Tetragonal NbMoIr2Al4 from first principles

NbMoIr2Al4 was derived from NbMoCu2Al4 (P-4m2; itself made from NbMoAl6 by substitution) by replacing Cu by Ir.

How was it computed?
We optimised the atoms and lattice with plane-wave r2SCAN in our DFT code, keeping the symmetry. For comparison we relaxed it with the hybrid HSE06 (our DFT code) and PBEsol (our DFT code).

Computing times, on virtual CPUs of a shared AMD EPYC server
Method | k-points | One run
r2SCAN (our DFT code) | 10×10×4 | 79 s on 1 CPU
PBEsol (our DFT code) | 10×10×4 | 46 s on 1 CPU
r2SCAN+SOC (our DFT code) | 10×10×4 | 2.3 min on 1 CPU
HSE06 (our DFT code) | 8×8×3 | 95 s on 2 CPUs
HSE12s (our DFT code) | 8×8×3 | 1.9 min on 2 CPUs
One run is the wall time to compute the 8-atom cell from scratch, at fixed geometry with those k-points, plus any analysis of its bands, orbitals and charges, which differs between methods.

HSE06 tends to make a metal's bands too wide and its moments too large, so a GGA is often nearer to measurement. The density of states is a broadened average over interpolated bands, and can be 20% or more from the value at the Fermi level itself.

Where are the atoms?
data_NbMoIr2Al4
_symmetry_space_group_name_H-M 'P-4m2'
_symmetry_Int_Tables_number 115
_cell_length_a 3.833
_cell_length_b 3.833
_cell_length_c 8.274
_cell_angle_alpha 90
_cell_angle_beta 90
_cell_angle_gamma 90
loop_
_atom_site_label
_atom_site_fract_x
_atom_site_fract_y
_atom_site_fract_z
Al1 0.5 0.5 0
Al2 0 0 0.5
Al3 0 0.5 0.2362
Ir1 0.5 0 0.2837
Nb1 0.5 0.5 0.5
Mo1 0 0 0

What does the calculation predict?
Property | Method and value
Formation energy (eV/atom) | r2SCAN gives −0.453, HSE06 gives −0.502, PBEsol gives −0.392
Volume per atom (Å³) | r2SCAN gives 15.19, HSE06 gives 15.19, PBEsol gives 14.98
Bulk modulus (GPa) | PBEsol gives 153
Density of states at E_F (states/eV per atom) | r2SCAN gives 0.50, HSE06 gives 0.25, PBEsol gives 0.65
Shear modulus (GPa) | PBEsol gives 55
Highest phonon at Γ (cm⁻¹) | PBEsol gives 397

It has no band gap in r2SCAN. It has none in HSE06 or HSE12s either.

What is known of its stability?
At 0 K, PBEsol finds an imaginary vibration in a supercell of 256 atoms, which may only come from too few k-points, though PBEsol in the program VASP finds no imaginary vibration at the zone centre.